Relaxed structures: Hf3Sb

In Hf3Sb, one Sb atom in 6 was replaced by Ga, Pb or Bi. All runs used one cell of 24 atoms, in which the atoms and the lattice relaxed.

Ga substituting for Sb in Hf3Sb (P63/mmc), 1 in 6, relaxed in PBE (VASP):
{"group": "R32", "cell": {"a": 10.756, "c": 15.338}, "sites": [["Ga", "3a", 0, 0, 0], ["Hf", "9d", 0, 0.4969, 0], ["Hf", "9e", 0, 0.1691, 0.5], ["Hf", "18f", 0.0002, 0.167, 0.8355], ["Hf", "18f", 0.0052, 0.5021, 0.6666], ["Sb", "6c", 0, 0, 0.3323], ["Sb", "9e", 0, 0.6673, 0.5]]}

Pb substituting for Sb in Hf3Sb (P63/mmc), 1 in 6, relaxed in PBE (VASP):
{"group": "R32", "cell": {"a": 10.805, "c": 15.455}, "sites": [["Hf", "9d", 0, 0.4961, 0], ["Hf", "9e", 0, 0.1677, 0.5], ["Hf", "18f", 0.0011, 0.1704, 0.1677], ["Hf", "18f", 0.0037, 0.5011, 0.3332], ["Pb", "3a", 0, 0, 0], ["Sb", "6c", 0, 0, 0.333], ["Sb", "9e", 0, 0.6658, 0.5]]}

Bi substituting for Sb in Hf3Sb (P63/mmc), 1 in 6, relaxed in PBE (VASP):
{"group": "R32", "cell": {"a": 10.797, "c": 15.51}, "sites": [["Bi", "3b", 0, 0, 0.5], ["Hf", "9d", 0, 0.168, 0], ["Hf", "9e", 0, 0.4978, 0.5], ["Hf", "18f", 0.0007, 0.1703, 0.6684], ["Hf", "18f", 0.0043, 0.5001, 0.8332], ["Sb", "6c", 0, 0, 0.1663], ["Sb", "9d", 0, 0.6656, 0]]}
